Relaxed structures: HfZrCN

In HfZrCN, every Hf atom was replaced by V or Nb. Each began in the structure of HfZrCN, and the atoms and the lattice relaxed within its symmetry.

VZrCN (R3m), relaxed in PBE (VASP):
{"group": "R3m", "cell": {"a": 3.126, "c": 15.186}, "sites": [["C", "3a", 0, 0, 0.2583], ["N", "3a", 0, 0, 0.7437], ["V", "3a", 0, 0, 0.9971], ["Zr", "3a", 0, 0, 0.5008]]}

NbZrCN (R3m), held on the lattice of HfZrCN, relaxed in PBE (VASP):
{"group": "R3m", "cell": {"a": 3.27, "c": 16.038}, "sites": [["C", "3a", 0, 0, 0.2534], ["N", "3a", 0, 0, 0.7476], ["Nb", "3a", 0, 0, 0.9966], ["Zr", "3a", 0, 0, 0.5025]]}
